Pb3TeSe8 (R-3m)

This crystal was derived from Sn3TeSe8 (C2/m) by replacing Sn by Pb.

r2SCAN+rVV10: meta-GGA DFT (our DFT code), gave the structure
HSE06: hybrid DFT (our DFT code), at the r2SCAN+rVV10 geometry
rVV10: plane-wave DFT (our DFT code), relaxed for itself
r2SCAN-L: meta-GGA DFT (VASP), at the r2SCAN+rVV10 geometry

Computing times, on virtual CPUs of a shared AMD EPYC server
Method | k-points | One run
r2SCAN+rVV10 (our DFT code) | 5×5×5 | 45 s on 2 CPUs
rVV10 (our DFT code) | 5×5×5 | 48 s on 1 CPU
r2SCAN+rVV10 (VASP) | 5×5×5 | not given
r2SCAN-L (VASP) | 5×5×5 | not given
HSE12 (our DFT code) | 3×3×3 | 73 s on 2 CPUs
HSE06 (our DFT code) | 5×5×5 | 1.8 min on 8 CPUs
One run is the wall time to compute the 12-atom cell from scratch, at fixed geometry with those k-points, plus any analysis of its bands, orbitals and charges, which differs between methods.

A machine-learned potential finds that this structure, once disturbed, distorts and gains at least 85 meV per atom. HSE06 tends to make a metal's bands too wide and its moments too large, so a GGA is often nearer to measurement. r2SCAN-L is an orbital-free form of r2SCAN, which takes the density's Laplacian in place of the kinetic energy density. The density of states is a broadened average over interpolated bands, and can be 20% or more from the value at the Fermi level itself.

The crystal is trigonal (R-3m). Its primitive cell in extended XYZ format, in Å:
12
Lattice="-3.9695 0 6.8753 3.9695 0 6.8753 0 5.9001 -4.5835" pbc="T T T"
Se 0 1.657 2.292
Se 0 4.243 6.875
Se 0 4.206 0.065
Se 0 1.694 9.102
Se -1.929 4.206 3.405
Se 1.929 1.694 5.762
Se -1.929 1.694 5.762
Se 1.929 4.206 3.405
Pb 0 0 0
Pb 1.985 0 3.438
Pb -1.985 0 3.438
Te 0 0 6.875

At 0 K, r2SCAN+rVV10 finds no imaginary vibration at the zone centre, though rVV10 finds it unstable against strain.

Property | Method and value
Formation energy (eV/atom) | r2SCAN+rVV10 gives −0.098, rVV10 gives −0.050
Volume per atom (Å³) | r2SCAN+rVV10 gives 26.84, rVV10 gives 28.11
Density of states within 0.4 eV of E_F (states/eV per atom) | r2SCAN+rVV10 gives 0.52, HSE06 gives 0.39, rVV10 gives 0.72, r2SCAN-L gives 0.58
Highest phonon at Γ (cm⁻¹) | r2SCAN+rVV10 gives 196, rVV10 gives 158

It has no band gap in r2SCAN+rVV10, and the states at the Fermi level are mainly Se p. It has none in HSE06 either.